Relaxed structures: NbAs

In NbAs, every Nb atom was replaced by Mo, Ta or W. Each began in the structure of NbAs, and the atoms and the lattice relaxed within its symmetry.

NbAs (I41md), relaxed in MS2 (VASP):
{"group": "I4_1md", "cell": {"a": 3.458, "c": 11.629}, "sites": [["As", "4a", 0, 0, 0.8322], ["Nb", "4a", 0, 0, 0.2508]]}

MoAs (I41md), relaxed in PBEsol (VASP):
{"group": "I4_1md", "cell": {"a": 3.326, "c": 11.501}, "sites": [["As", "4a", 0, 0, 0.8326], ["Mo", "4a", 0, 0, 0.2504]]}

MoAs (I41md), relaxed in LDA (GPAW):
{"group": "I4_1md", "cell": {"a": 3.302, "c": 11.436}, "sites": [["As", "4a", 0, 0, 0.8328], ["Mo", "4a", 0, 0, 0.2502]]}

MoAs (I41md), relaxed in MS2 (VASP):
{"group": "I4_1md", "cell": {"a": 3.331, "c": 11.485}, "sites": [["As", "4a", 0, 0, 0.8324], ["Mo", "4a", 0, 0, 0.2506]]}

TaAs (I41md), relaxed in MS2 (VASP):
{"group": "I4_1md", "cell": {"a": 3.428, "c": 11.582}, "sites": [["As", "4a", 0, 0, 0.8325], ["Ta", "4a", 0, 0, 0.2505]]}

WAs (I41md), relaxed in PBEsol (VASP):
{"group": "I4_1md", "cell": {"a": 3.346, "c": 11.456}, "sites": [["As", "4a", 0, 0, 0.8325], ["W", "4a", 0, 0, 0.2505]]}

WAs (I41md), relaxed in LDA (GPAW):
{"group": "I4_1md", "cell": {"a": 3.321, "c": 11.398}, "sites": [["As", "4a", 0, 0, 0.8326], ["W", "4a", 0, 0, 0.2504]]}

WAs (I41md), relaxed in MS2 (VASP):
{"group": "I4_1md", "cell": {"a": 3.336, "c": 11.401}, "sites": [["As", "4a", 0, 0, 0.8325], ["W", "4a", 0, 0, 0.2505]]}

WAs (I41md), held on the lattice of NbAs, relaxed in PBEsol (VASP):
{"group": "I4_1md", "cell": {"a": 3.44, "c": 11.595}, "sites": [["As", "4a", 0, 0, 0.8322], ["W", "4a", 0, 0, 0.2508]]}

WAs (I41md), held on the lattice of NbAs, relaxed in LDA (GPAW):
{"group": "I4_1md", "cell": {"a": 3.414, "c": 11.531}, "sites": [["As", "4a", 0, 0, 0.8323], ["W", "4a", 0, 0, 0.2507]]}

WAs (I41md), held on the lattice of NbAs, relaxed in MS2 (VASP):
{"group": "I4_1md", "cell": {"a": 3.458, "c": 11.629}, "sites": [["As", "4a", 0, 0, 0.8322], ["W", "4a", 0, 0, 0.2508]]}
